Relaxed structures from a DFT study of Au on Si's site in Si3N4 (P63/m)

They can include metastable forms and reference structures, such as a clean host or a free molecule. Learned potentials proposed many of the starting structures, and made any amorphous part.

A periodic cell (AuN48Si35, charge -1), relaxed in r2SCAN:
84
Lattice="3.8028 -6.5866 5.8122 -7.6055 0 5.8122 -3.8028 -6.5866 -5.8122" pbc="T T T"
N -2.795 -8.737 -2.186
N -2.348 -4.535 -2.159
N -6.382 -6.472 -2.105
Si -3.997 -4.036 -2.142
N -1.195 -11.012 -0.946
N -1.503 -6.727 -0.765
Si -3.564 -9.303 -0.737
N -5.154 -8.568 -0.715
N -9.041 -6.776 -0.725
Si -6.241 -5.468 -0.709
Si -1.567 -5.014 -0.717
N -4.801 -4.49 -0.673
N -1.386 -1.972 -0.746
N 0.087 -8.444 0.488
N -7.604 -8.769 0.701
N -2.723 -8.785 0.729
Si -6.006 -8.114 0.729
Si -8.987 -7.715 0.728
Si -1.389 -7.64 0.684
N -2.394 -4.577 0.745
Si -4.003 -3.936 0.742
N -3.812 -2.221 0.707
Si -2.224 -1.535 0.711
N -6.205 -6.397 0.755
Au -0.36 -10.303 0.998
Si -2.507 -12.15 2.219
Si -5.413 -11.65 2.184
N -3.807 -10.998 2.169
Si -3.581 -9.287 2.174
N -5.156 -8.56 2.175
N -9.007 -6.773 2.182
N -1.445 -6.774 2.182
Si -6.202 -5.444 2.197
Si 1.407 -5.408 2.191
Si -9.142 -5.037 2.205
Si -1.574 -5.046 2.195
N -7.543 -4.383 2.23
N -4.793 -4.446 2.185
N 0.014 -4.375 2.194
Si -7.375 -2.671 2.182
Si 0.21 -2.655 2.18
N -1.387 -1.969 2.179
N -0.976 -11.517 2.454
N -6.229 -11.173 3.634
Si -7.844 -10.488 3.625
N -0.03 -8.86 3.58
N -7.604 -8.765 3.591
N -2.753 -8.809 3.61
Si -6.007 -8.109 3.635
Si 1.568 -8.147 3.592
Si -1.377 -7.765 3.611
Si -8.989 -7.724 3.624
N -6.188 -6.381 3.65
N 1.311 -6.438 3.588
N -2.425 -4.611 3.638
Si -4.008 -3.922 3.624
N -6.577 -2.16 3.635
N -3.815 -2.221 3.616
Si -5.172 -1.142 3.638
Si -2.224 -1.562 3.652
Si 1.335 -5.463 5.046
Si -5.398 -11.622 5.097
N -3.779 -10.981 5.07
Si -3.559 -9.276 5.074
N -5.099 -8.51 5.055
N -1.433 -6.815 5.069
Si -6.2 -5.402 5.083
Si -1.615 -5.086 5.091
N -7.577 -4.368 5.11
N -4.808 -4.389 5.065
N -0.045 -4.412 5.097
Si -7.391 -2.649 5.083
N -2.764 -8.783 6.536
Si -5.915 -8.016 6.496
Si -1.376 -7.751 6.532
N 1.321 -6.42 6.516
N -6.1 -6.303 6.535
N -2.444 -4.627 6.537
Si -4.015 -3.9 6.523
N -6.593 -2.149 6.54
N -6.031 -11.089 6.579
N -5.143 -8.527 7.969
N -1.417 -6.793 7.983
N -4.81 -4.388 7.956

A periodic cell (AuN48Si35, charge -1, atomic moments summing to 1.6 μB), relaxed in r2SCAN:
84
Lattice="3.8028 -6.5866 5.8122 -7.6055 0 5.8122 -3.8028 -6.5866 -5.8122" pbc="T T T"
N -2.796 -8.751 -2.175
N -2.383 -4.581 -2.161
N -6.299 -6.454 -2.125
Si -3.998 -3.946 -2.08
N -1.18 -11.079 -1.093
Si -3.586 -9.29 -0.727
N -5.173 -8.578 -0.719
N -9.013 -6.805 -0.742
N -1.459 -6.766 -0.734
Si -6.195 -5.455 -0.711
Si -1.574 -5.047 -0.713
N -1.372 -1.962 -0.736
N -4.776 -4.469 -0.625
Au -0.405 -10.631 0.729
N -7.604 -8.782 0.702
N -2.779 -8.777 0.727
N 0.017 -8.555 0.734
Si -6.009 -8.12 0.731
Si -8.982 -7.729 0.726
Si -1.414 -7.69 0.733
N -6.198 -6.401 0.747
N -2.385 -4.581 0.749
N -3.793 -2.204 0.74
Si -2.205 -1.515 0.724
Si -3.984 -3.924 0.774
Si -2.489 -12.07 2.239
Si -5.416 -11.668 2.161
N -3.838 -10.997 2.156
Si -3.59 -9.288 2.182
N -5.175 -8.571 2.182
N -9.005 -6.802 2.196
N -1.472 -6.771 2.201
Si -6.2 -5.452 2.191
Si 1.401 -5.43 2.165
Si -9.148 -5.069 2.205
Si -1.571 -5.053 2.198
N -7.554 -4.398 2.222
N -4.795 -4.444 2.197
N 0.019 -4.385 2.19
Si -7.381 -2.684 2.183
Si 0.218 -2.667 2.182
N -1.372 -1.97 2.181
N -1.155 -11.123 2.547
Si -7.808 -10.505 3.54
N -6.216 -11.202 3.611
N -7.602 -8.786 3.615
N -2.79 -8.764 3.627
Si -6.01 -8.122 3.641
Si 1.572 -8.143 3.608
Si -1.381 -7.758 3.626
Si -8.987 -7.748 3.645
N -6.188 -6.396 3.641
N 1.3 -6.444 3.57
N -2.418 -4.604 3.64
Si -4.006 -3.926 3.627
N -6.577 -2.179 3.634
N -3.806 -2.224 3.616
Si -2.218 -1.557 3.645
Si -5.173 -1.167 3.627
N -0.014 -8.816 3.661
N -3.751 -10.986 5.046
Si 1.315 -5.479 5.019
Si -5.347 -11.66 5.055
Si -3.579 -9.272 5.079
N -5.154 -8.56 5.082
N -1.42 -6.809 5.085
Si -6.211 -5.429 5.078
Si -1.61 -5.085 5.087
N -7.586 -4.384 5.102
N -4.82 -4.407 5.052
N -0.038 -4.41 5.09
Si -7.39 -2.665 5.085
N -6.003 -11.189 6.536
N -2.771 -8.783 6.538
Si -5.984 -8.088 6.534
Si -1.377 -7.759 6.534
N -6.14 -6.357 6.521
N 1.389 -6.378 6.533
N -2.447 -4.634 6.522
Si -4.015 -3.91 6.488
N -6.587 -2.161 6.54
N -4.81 -4.41 7.901
N -5.151 -8.558 7.988
N -1.414 -6.807 7.982

A periodic cell (AuN48Si35, charge +1), relaxed in r2SCAN:
84
Lattice="3.8028 -6.5866 5.8122 -7.6055 0 5.8122 -3.8028 -6.5866 -5.8122" pbc="T T T"
N -2.761 -8.78 -2.173
N -2.389 -4.537 -2.153
N -6.319 -6.452 -2.105
Si -4.027 -4.014 -2.129
N -1.044 -11.223 -0.858
N -1.52 -6.72 -0.759
Si -3.561 -9.31 -0.738
N -5.124 -8.556 -0.689
N -9.047 -6.766 -0.713
Si -6.242 -5.466 -0.693
Si -1.582 -4.993 -0.714
N -4.818 -4.476 -0.672
N -1.39 -1.978 -0.738
N 0.114 -8.402 0.501
N -2.622 -8.873 0.741
N -7.599 -8.763 0.748
Si -6 -8.107 0.745
Si -8.99 -7.716 0.734
Si -1.406 -7.586 0.694
N -3.814 -2.227 0.71
Si -2.222 -1.562 0.731
Au -0.431 -10.212 0.84
N -6.216 -6.392 0.765
N -2.409 -4.58 0.752
Si -4.019 -3.937 0.757
Si -2.504 -12.147 2.224
Si -5.406 -11.659 2.176
N -3.804 -11.006 2.174
Si -3.569 -9.308 2.204
N -5.127 -8.543 2.181
N -9.041 -6.763 2.185
N -1.442 -6.765 2.19
Si -6.221 -5.436 2.204
Si 1.395 -5.4 2.203
Si -9.192 -5.03 2.215
Si -1.581 -5.024 2.203
N -7.591 -4.386 2.213
N -4.814 -4.432 2.206
N 0.011 -4.376 2.198
Si -7.37 -2.673 2.19
Si 0.217 -2.66 2.183
N -1.375 -1.974 2.197
N -1.006 -11.392 2.375
N -0.029 -8.856 3.539
N -6.2 -11.159 3.627
Si -7.794 -10.504 3.636
N -2.739 -8.82 3.626
Si -5.981 -8.087 3.64
Si 1.58 -8.15 3.604
Si -1.379 -7.76 3.622
Si -8.997 -7.716 3.627
N 1.317 -6.432 3.605
N -2.422 -4.599 3.649
Si -4.012 -3.909 3.644
N -6.576 -2.167 3.642
N -3.803 -2.205 3.648
Si -5.176 -1.143 3.648
N -7.595 -8.763 3.669
N -6.211 -6.371 3.659
Si -2.206 -1.557 3.667
Si -5.402 -11.621 5.085
N -3.795 -10.984 5.092
Si -3.547 -9.278 5.088
N -5.079 -8.492 5.057
N -1.417 -6.815 5.076
Si 1.315 -5.531 5.09
Si -6.205 -5.383 5.088
Si -1.609 -5.085 5.094
N -7.59 -4.364 5.106
N -4.811 -4.378 5.091
N -0.009 -4.421 5.105
Si -7.389 -2.646 5.091
N -2.762 -8.784 6.547
Si -5.836 -7.97 6.498
Si -1.372 -7.751 6.543
N 1.315 -6.446 6.549
N -6.091 -6.285 6.548
N -2.436 -4.619 6.541
Si -4.012 -3.895 6.547
N -6.586 -2.157 6.547
N -6.096 -11.002 6.562
N -5.139 -8.514 7.975
N -1.414 -6.796 7.995
N -4.812 -4.388 8.007

A periodic cell (AuN48Si35, charge +1, atomic moments summing to 1.5 μB), relaxed in r2SCAN:
84
Lattice="3.8028 -6.5866 5.8122 -7.6055 0 5.8122 -3.8028 -6.5866 -5.8122" pbc="T T T"
N -2.773 -8.771 -2.183
N -2.378 -4.547 -2.155
N -6.328 -6.455 -2.11
Si -4.009 -4.008 -2.107
N -1.103 -11.106 -0.926
N -1.505 -6.729 -0.764
Si -3.568 -9.311 -0.745
N -5.133 -8.557 -0.701
N -9.042 -6.777 -0.726
Si -6.245 -5.464 -0.697
Si -1.576 -5.002 -0.712
N -4.821 -4.469 -0.664
N -1.388 -1.976 -0.746
N 0.079 -8.464 0.453
N -2.651 -8.871 0.736
N -7.598 -8.769 0.734
Si -6.001 -8.108 0.734
Si -8.989 -7.723 0.724
Si -1.426 -7.61 0.685
N -2.408 -4.584 0.747
N -3.808 -2.218 0.702
Si -2.216 -1.546 0.72
N -6.215 -6.393 0.757
Si -4.013 -3.93 0.756
Au -0.399 -10.295 0.913
Si -2.519 -12.144 2.223
Si -5.411 -11.663 2.168
N -3.813 -11.004 2.171
Si -3.577 -9.305 2.195
N -5.134 -8.545 2.172
N -9.03 -6.774 2.178
N -1.436 -6.777 2.178
Si -6.217 -5.435 2.193
Si 1.395 -5.403 2.187
Si -9.173 -5.047 2.22
Si -1.58 -5.035 2.194
N -7.585 -4.384 2.206
N -4.814 -4.429 2.195
N 0.01 -4.379 2.191
Si -7.376 -2.671 2.18
Si 0.213 -2.662 2.174
N -1.378 -1.971 2.186
N -1.014 -11.397 2.434
N -0.023 -8.849 3.532
N -6.216 -11.17 3.617
Si -7.805 -10.495 3.594
N -7.596 -8.758 3.644
N -2.746 -8.817 3.62
Si -5.981 -8.085 3.627
Si 1.58 -8.14 3.601
Si -1.381 -7.762 3.616
Si -9.004 -7.72 3.62
N -6.204 -6.372 3.646
N 1.333 -6.423 3.596
N -2.424 -4.612 3.639
Si -4.01 -3.916 3.63
N -6.583 -2.164 3.631
N -3.805 -2.212 3.636
Si -5.175 -1.15 3.635
Si -2.21 -1.561 3.657
Si -5.401 -11.637 5.068
N -3.8 -10.983 5.086
Si -3.555 -9.278 5.081
N -5.1 -8.508 5.053
N -1.416 -6.818 5.068
Si 1.319 -5.496 5.068
Si -6.206 -5.389 5.075
Si -1.612 -5.09 5.086
N -7.588 -4.368 5.1
N -4.812 -4.386 5.074
N -0.025 -4.419 5.096
Si -7.39 -2.649 5.083
N -2.767 -8.78 6.537
Si -5.865 -7.994 6.496
Si -1.373 -7.753 6.533
N 1.346 -6.421 6.533
N -6.124 -6.307 6.531
N -2.44 -4.628 6.531
Si -4.011 -3.9 6.521
N -6.588 -2.157 6.539
N -6.105 -11.084 6.565
N -5.157 -8.533 7.967
N -1.406 -6.798 7.984
N -4.814 -4.389 7.965

A periodic cell (AuN48Si35, charge +3), relaxed in r2SCAN:
84
Lattice="3.8028 -6.5866 5.8122 -7.6055 0 5.8122 -3.8028 -6.5866 -5.8122" pbc="T T T"
N -2.768 -8.781 -2.18
N -2.393 -4.556 -2.159
N -6.299 -6.446 -2.122
Si -4.015 -4.005 -2.113
N -1.056 -11.174 -0.866
N -1.505 -6.726 -0.766
Si -3.569 -9.305 -0.746
N -5.133 -8.556 -0.7
N -9.03 -6.775 -0.721
Si -6.236 -5.46 -0.697
Si -1.583 -5 -0.714
N -4.823 -4.463 -0.671
N -1.393 -1.979 -0.745
N 0.085 -8.464 0.441
N -2.634 -8.882 0.734
N -7.601 -8.772 0.74
Si -6.004 -8.11 0.733
Si -8.992 -7.727 0.727
Si -1.43 -7.599 0.681
N -2.411 -4.586 0.746
N -3.81 -2.227 0.704
Si -2.22 -1.563 0.723
N -6.219 -6.39 0.755
Si -4.015 -3.934 0.757
Au -0.398 -10.266 0.863
Si -2.537 -12.138 2.212
Si -5.415 -11.662 2.165
N -3.819 -10.997 2.168
Si -3.579 -9.298 2.193
N -5.137 -8.541 2.171
N -9.029 -6.772 2.176
N -1.427 -6.777 2.175
Si -6.219 -5.437 2.196
Si 1.385 -5.402 2.191
Si -9.179 -5.049 2.225
Si -1.581 -5.032 2.193
N -7.592 -4.38 2.209
N -4.819 -4.427 2.199
N 0.007 -4.377 2.19
Si -7.377 -2.661 2.185
Si 0.217 -2.662 2.175
N -1.379 -1.979 2.187
N -1.033 -11.36 2.39
N -0.022 -8.857 3.517
N -6.206 -11.17 3.619
Si -7.793 -10.511 3.607
N -2.743 -8.817 3.616
Si -5.978 -8.081 3.628
Si 1.581 -8.146 3.602
Si -1.377 -7.764 3.61
Si -9.011 -7.719 3.621
N -6.215 -6.372 3.648
N 1.325 -6.423 3.608
N -2.426 -4.613 3.639
Si -4.014 -3.919 3.639
N -6.586 -2.158 3.633
N -3.806 -2.209 3.639
Si -5.18 -1.151 3.638
N -7.599 -8.764 3.661
Si -2.205 -1.567 3.654
Si -5.391 -11.638 5.061
N -3.794 -10.982 5.078
Si -3.55 -9.272 5.077
N -5.092 -8.505 5.052
N -1.401 -6.821 5.066
Si 1.301 -5.513 5.082
Si -6.212 -5.387 5.075
Si -1.615 -5.091 5.084
N -7.593 -4.363 5.09
N -4.818 -4.386 5.082
N -0.021 -4.416 5.102
Si -7.392 -2.644 5.085
N -2.767 -8.78 6.539
Si -5.846 -7.986 6.492
Si -1.365 -7.758 6.532
N 1.328 -6.436 6.541
N -6.134 -6.307 6.536
N -2.444 -4.633 6.531
Si -4.017 -3.904 6.53
N -6.59 -2.156 6.539
N -6.096 -11.052 6.558
N -5.156 -8.524 7.966
N -1.388 -6.797 7.985
N -4.815 -4.398 7.988

A periodic cell (AuN48Si35, charge +3, atomic moments summing to 1.5 μB), relaxed in r2SCAN:
84
Lattice="3.8028 -6.5866 5.8122 -7.6055 0 5.8122 -3.8028 -6.5866 -5.8122" pbc="T T T"
N -2.781 -8.757 -2.171
N -6.369 -6.421 -2.1
N -2.375 -4.499 -2.147
N -1.092 -11.254 -0.996
Si -3.634 -9.262 -0.755
N -5.185 -8.525 -0.714
N -9.08 -6.689 -0.694
N -1.491 -6.717 -0.738
Si -6.221 -5.425 -0.686
Si -1.566 -4.955 -0.703
N -4.813 -4.409 -0.686
N -1.356 -1.936 -0.731
Au -0.355 -12.038 0.712
N -2.814 -8.769 0.717
N -7.635 -8.746 0.749
Si -6.033 -8.086 0.734
Si -8.996 -7.682 0.738
Si -1.879 -7.406 0.723
N -2.428 -4.58 0.746
N -3.788 -2.166 0.708
Si -2.193 -1.554 0.727
N -6.222 -6.366 0.75
Si -4.026 -3.884 0.753
Si -5.445 -11.62 2.143
Si 1.344 -5.456 2.142
N -3.852 -10.95 2.161
Si -3.62 -9.254 2.2
N -5.181 -8.524 2.176
N -9.075 -6.704 2.185
N -1.482 -6.733 2.185
Si -6.213 -5.419 2.186
Si -1.595 -4.974 2.209
N -4.829 -4.39 2.189
N 0.002 -4.364 2.172
N -7.565 -4.332 2.179
Si 0.22 -2.65 2.181
Si -7.29 -2.629 2.205
N -1.372 -1.937 2.198
Si -2.588 -12.06 2.288
Si -9.122 -4.975 2.274
N -1.05 -11.321 2.459
N 0.011 -8.801 3.503
N -6.22 -11.113 3.598
Si -7.833 -10.481 3.575
N -2.715 -8.79 3.592
Si -6.006 -8.074 3.628
Si 1.606 -8.118 3.61
Si -9.011 -7.711 3.639
Si -1.346 -7.737 3.606
N -6.258 -6.365 3.624
N 1.215 -6.437 3.564
N -2.456 -4.571 3.637
Si -4.055 -3.894 3.647
Si -0.197 -10.504 3.68
N -7.622 -8.751 3.718
N -3.827 -2.184 3.658
N -6.529 -2.149 3.667
Si -2.24 -1.535 3.658
Si -5.164 -1.096 3.653
Si -5.336 -11.556 4.991
N -5.03 -8.439 5.011
Si 1.205 -5.465 4.968
N -3.77 -10.921 5.094
Si -3.497 -9.22 5.063
N -1.376 -6.778 5.064
Si -6.242 -5.45 5.082
Si -1.66 -5.058 5.079
N -7.579 -4.357 5.113
N -4.848 -4.426 5.087
N -0.073 -4.371 5.086
Si -7.361 -2.639 5.095
N -6.241 -10.888 6.538
N -6.791 -9.604 6.526
N -2.726 -8.744 6.536
Si -5.744 -8.123 6.53
Si -1.359 -7.707 6.534
N -6.277 -6.477 6.516
N 1.456 -6.345 6.533
N -2.475 -4.6 6.52
Si -4.056 -3.886 6.518
N -6.59 -2.116 6.553
N -4.854 -4.424 7.946
N -5.019 -8.437 8.043
N -1.372 -6.749 7.988

A periodic cell (AuN48Si35, charge -3), relaxed in r2SCAN:
84
Lattice="3.8028 -6.5866 5.8122 -7.6055 0 5.8122 -3.8028 -6.5866 -5.8122" pbc="T T T"
N -2.852 -8.604 -2.229
N -2.372 -4.571 -2.174
N -6.255 -6.441 -2.143
N -1.717 -10.601 -1.107
Si -3.409 -9.402 -0.752
N -5.125 -8.606 -0.727
N -8.979 -6.788 -0.741
N -1.435 -6.75 -0.721
Si -6.168 -5.444 -0.734
Si -1.576 -5.043 -0.717
N -4.75 -4.456 -0.685
N -1.368 -1.956 -0.726
Au -0.249 -10.941 0.293
N -7.58 -8.761 0.71
N -2.786 -8.724 0.743
Si -5.958 -8.123 0.708
Si -8.951 -7.703 0.73
Si -1.346 -7.729 0.745
N -6.156 -6.387 0.739
N -2.382 -4.576 0.75
Si -3.979 -3.919 0.737
N -3.804 -2.202 0.727
Si -2.225 -1.501 0.719
N 0.042 -8.581 0.773
Si -2.447 -12.028 2.221
Si -5.427 -11.655 2.172
N -3.844 -10.989 2.158
Si -3.576 -9.278 2.164
N -5.172 -8.565 2.192
N -8.949 -6.775 2.192
N -1.448 -6.757 2.211
Si -6.176 -5.44 2.192
Si 1.43 -5.385 2.204
Si -9.108 -5.047 2.205
Si -1.572 -5.048 2.206
N -4.789 -4.412 2.179
N 0.02 -4.354 2.218
Si -7.374 -2.668 2.193
Si 0.21 -2.622 2.174
N -1.395 -1.974 2.159
N -7.512 -4.38 2.26
N -1.126 -11.069 2.38
N -6.226 -11.197 3.621
Si -0.206 -10.529 3.617
N -2.789 -8.755 3.623
N -7.599 -8.736 3.635
Si 1.584 -8.121 3.617
Si -1.382 -7.76 3.619
Si -8.985 -7.708 3.645
N 1.381 -6.405 3.62
N -2.471 -4.63 3.633
Si -4.021 -3.892 3.63
N -6.562 -2.159 3.645
N -3.789 -2.199 3.615
Si -5.154 -1.144 3.632
Si -7.859 -10.453 3.738
N -0.001 -8.795 3.669
Si -6.002 -8.106 3.651
N -6.145 -6.369 3.655
Si -2.176 -1.55 3.662
N -3.714 -10.973 5.021
Si -5.327 -11.633 5.075
Si -3.579 -9.261 5.077
N -5.141 -8.528 5.094
N -1.467 -6.826 5.086
Si -6.196 -5.405 5.104
Si 1.222 -5.435 5.057
Si -1.711 -5.111 5.099
N -0.181 -4.452 5.129
N -7.584 -4.367 5.118
N -4.828 -4.348 5.079
Si -7.382 -2.648 5.092
N -2.77 -8.785 6.544
Si -1.382 -7.758 6.537
N 1.322 -6.385 6.535
N -2.51 -4.675 6.549
N -6.572 -2.132 6.536
N -5.89 -11.151 6.562
Si -6.019 -8.072 6.553
N -6.073 -6.305 6.554
Si -4.03 -3.882 6.557
N -5.127 -8.52 8.006
N -1.419 -6.801 7.982
N -4.801 -4.356 8.001

A periodic cell (AuN48Si35, charge -2, atomic moments summing to 0.8 μB), relaxed in r2SCAN:
84
Lattice="3.8028 -6.5866 5.8122 -7.6055 0 5.8122 -3.8028 -6.5866 -5.8122" pbc="T T T"
N -2.834 -8.682 -2.188
N -2.377 -4.575 -2.168
N -6.274 -6.439 -2.147
N -1.45 -10.837 -1.095
Si -3.571 -9.299 -0.73
N -5.179 -8.573 -0.723
N -9.001 -6.776 -0.729
N -1.441 -6.761 -0.726
Si -6.163 -5.441 -0.736
Si -1.578 -5.044 -0.714
N -4.745 -4.462 -0.664
N -1.368 -1.951 -0.729
Au -0.179 -10.708 0.5
N -7.603 -8.763 0.707
N -2.799 -8.743 0.726
N 0.042 -8.587 0.732
Si -6.001 -8.106 0.728
Si -8.974 -7.704 0.735
Si -1.387 -7.723 0.73
N -6.175 -6.38 0.74
Si -3.972 -3.914 0.746
N -3.794 -2.194 0.733
Si -2.213 -1.493 0.719
N -2.38 -4.579 0.75
Si -2.473 -12.024 2.222
Si -5.443 -11.658 2.175
N -3.868 -10.988 2.154
Si -3.584 -9.284 2.174
N -5.181 -8.567 2.183
N -8.983 -6.78 2.201
N -1.437 -6.771 2.193
Si -6.165 -5.44 2.195
Si 1.41 -5.408 2.186
Si -1.571 -5.055 2.199
Si -9.088 -5.045 2.227
N -4.776 -4.423 2.18
N 0.017 -4.367 2.206
Si -7.366 -2.671 2.196
Si 0.209 -2.644 2.183
N -1.386 -1.966 2.17
N -7.494 -4.382 2.288
N -1.192 -11.032 2.445
N -6.246 -11.21 3.64
Si -7.846 -10.476 3.629
Si -0.209 -10.531 3.647
N -7.604 -8.758 3.619
N -2.793 -8.733 3.62
Si -6.006 -8.112 3.645
Si 1.579 -8.127 3.614
Si -1.372 -7.755 3.621
Si -8.993 -7.73 3.647
N -6.156 -6.384 3.648
N 1.325 -6.424 3.593
N -2.448 -4.62 3.634
Si -4.013 -3.903 3.625
N -3.806 -2.203 3.618
Si -2.213 -1.539 3.643
Si -5.169 -1.14 3.64
N -0.002 -8.803 3.658
N -6.57 -2.154 3.651
N -3.702 -10.968 4.999
Si 1.245 -5.443 5.032
Si -5.309 -11.618 5.08
Si -3.567 -9.258 5.073
N -5.14 -8.542 5.083
N -1.432 -6.808 5.086
Si -6.208 -5.417 5.089
Si -1.665 -5.09 5.095
N -7.588 -4.374 5.119
N -4.831 -4.372 5.06
N -0.122 -4.403 5.107
Si -7.387 -2.654 5.094
N -2.767 -8.778 6.542
Si -5.978 -8.081 6.541
Si -1.376 -7.751 6.539
N 1.364 -6.365 6.524
N -6.12 -6.338 6.537
N -2.492 -4.653 6.535
Si -4.032 -3.888 6.517
N -6.584 -2.139 6.545
N -5.812 -11.087 6.578
N -4.814 -4.38 7.941
N -5.127 -8.526 8.002
N -1.423 -6.798 7.987

A periodic cell (AuN48Si35, atomic moments summing to 0.8 μB), relaxed in r2SCAN:
84
Lattice="3.8028 -6.5866 5.8122 -7.6055 0 5.8122 -3.8028 -6.5866 -5.8122" pbc="T T T"
N -2.768 -8.768 -2.174
N -2.375 -4.531 -2.153
N -6.347 -6.462 -2.097
Si -4.02 -4.019 -2.123
N -1.092 -11.147 -0.912
N -1.524 -6.721 -0.76
Si -3.555 -9.308 -0.732
N -5.127 -8.557 -0.692
N -9.047 -6.769 -0.714
Si -6.247 -5.467 -0.693
Si -1.579 -4.999 -0.713
N -4.816 -4.481 -0.663
N -1.386 -1.972 -0.739
N 0.107 -8.397 0.499
N -2.638 -8.858 0.744
N -7.597 -8.765 0.726
Si -5.998 -8.109 0.745
Si -8.986 -7.717 0.734
Si -1.39 -7.6 0.695
N -3.809 -2.222 0.716
Si -2.219 -1.549 0.727
N -6.212 -6.395 0.767
N -2.403 -4.573 0.753
Si -4.014 -3.934 0.756
Au -0.408 -10.242 0.91
Si -2.5 -12.146 2.231
Si -5.404 -11.654 2.184
N -3.803 -11.003 2.178
Si -3.567 -9.302 2.2
N -5.13 -8.545 2.183
N -9.028 -6.765 2.185
N -1.455 -6.764 2.193
Si -6.219 -5.437 2.204
Si 1.402 -5.404 2.199
Si -9.18 -5.03 2.213
Si -1.58 -5.031 2.204
N -7.577 -4.382 2.217
N -4.808 -4.435 2.202
N 0.013 -4.376 2.199
Si -7.372 -2.669 2.189
Si 0.218 -2.66 2.185
N -1.375 -1.969 2.196
N -0.999 -11.429 2.421
N -6.209 -11.158 3.628
Si -7.81 -10.492 3.623
N -0.029 -8.855 3.564
N -7.598 -8.762 3.629
N -2.741 -8.817 3.628
Si -5.992 -8.096 3.643
Si 1.573 -8.147 3.6
Si -1.375 -7.759 3.623
Si -8.99 -7.718 3.629
N 1.308 -6.434 3.597
Si -4.009 -3.913 3.638
N -6.574 -2.166 3.642
N -3.804 -2.21 3.639
Si -5.172 -1.142 3.648
N -6.202 -6.374 3.657
N -2.419 -4.597 3.651
Si -2.209 -1.558 3.667
Si -5.407 -11.62 5.091
N -3.794 -10.981 5.095
Si -3.552 -9.276 5.088
N -5.086 -8.498 5.061
N -1.422 -6.812 5.079
Si 1.331 -5.505 5.073
Si -6.202 -5.39 5.087
Si -1.605 -5.082 5.097
N -7.586 -4.366 5.109
N -4.809 -4.381 5.081
N -0.016 -4.417 5.104
Si -7.389 -2.648 5.09
N -2.76 -8.782 6.546
Si -5.871 -7.988 6.501
Si -1.372 -7.75 6.543
N 1.324 -6.433 6.541
N -6.089 -6.289 6.544
N -2.434 -4.619 6.543
Si -4.01 -3.897 6.537
N -6.586 -2.155 6.547
N -6.096 -11.051 6.572
N -5.139 -8.519 7.976
N -1.414 -6.794 7.994
N -4.811 -4.386 7.982

A periodic cell (AuN48Si35, atomic moments summing to 2.3 μB), relaxed in r2SCAN:
84
Lattice="3.8028 -6.5866 5.8122 -7.6055 0 5.8122 -3.8028 -6.5866 -5.8122" pbc="T T T"
N -2.782 -8.758 -2.164
N -2.376 -4.564 -2.16
N -6.29 -6.435 -2.125
Si -3.995 -3.958 -2.101
N -1.095 -11.182 -0.993
Si -3.59 -9.278 -0.723
N -5.167 -8.561 -0.708
N -9.005 -6.797 -0.73
N -1.462 -6.746 -0.735
Si -6.205 -5.451 -0.703
Si -1.57 -5.019 -0.71
N -4.787 -4.461 -0.652
N -1.376 -1.958 -0.731
Au -0.352 -10.404 0.74
N -7.6 -8.774 0.729
N -2.761 -8.77 0.735
N 0.039 -8.463 0.736
Si -6.009 -8.107 0.741
Si -8.978 -7.724 0.735
Si -1.456 -7.622 0.739
N -3.799 -2.203 0.732
Si -2.21 -1.522 0.731
N -6.197 -6.389 0.754
N -2.391 -4.574 0.751
Si -3.993 -3.917 0.764
Si -2.496 -12.085 2.225
Si -5.404 -11.657 2.169
N -3.82 -10.983 2.163
Si -3.592 -9.276 2.194
N -5.171 -8.557 2.192
N -8.998 -6.796 2.205
N -1.475 -6.751 2.215
Si -6.198 -5.441 2.198
Si 1.395 -5.406 2.183
Si -9.144 -5.069 2.219
Si -1.577 -5.025 2.207
N -7.558 -4.388 2.223
N -4.796 -4.431 2.198
N 0.016 -4.369 2.195
Si -7.372 -2.675 2.192
Si 0.22 -2.653 2.187
N -1.37 -1.961 2.19
N -1.076 -11.219 2.46
N -6.197 -11.184 3.623
Si -7.794 -10.517 3.578
N -2.777 -8.772 3.633
N -0.02 -8.817 3.622
Si -6.008 -8.107 3.649
Si 1.573 -8.135 3.617
Si -1.383 -7.748 3.638
N 1.298 -6.429 3.583
Si -4.004 -3.909 3.634
N -6.575 -2.165 3.641
N -3.802 -2.207 3.623
Si -5.17 -1.155 3.635
N -7.603 -8.789 3.67
Si -8.986 -7.742 3.65
N -6.193 -6.383 3.651
N -2.416 -4.585 3.65
Si -2.214 -1.545 3.652
Si 1.306 -5.495 5.05
Si -5.345 -11.661 5.06
N -3.758 -10.977 5.064
Si -3.57 -9.266 5.09
N -5.144 -8.537 5.091
N -1.414 -6.798 5.09
Si -6.204 -5.398 5.078
Si -1.606 -5.071 5.095
N -7.583 -4.366 5.107
N -4.812 -4.386 5.068
N -0.023 -4.399 5.101
Si -7.387 -2.647 5.092
N -6.023 -11.19 6.546
N -2.77 -8.772 6.546
Si -5.911 -8.016 6.542
Si -1.373 -7.747 6.543
N 1.362 -6.394 6.542
N -6.114 -6.313 6.53
N -2.44 -4.622 6.536
Si -4.01 -3.9 6.515
N -6.585 -2.148 6.547
N -4.81 -4.397 7.947
N -5.146 -8.539 7.995
N -1.406 -6.794 7.99
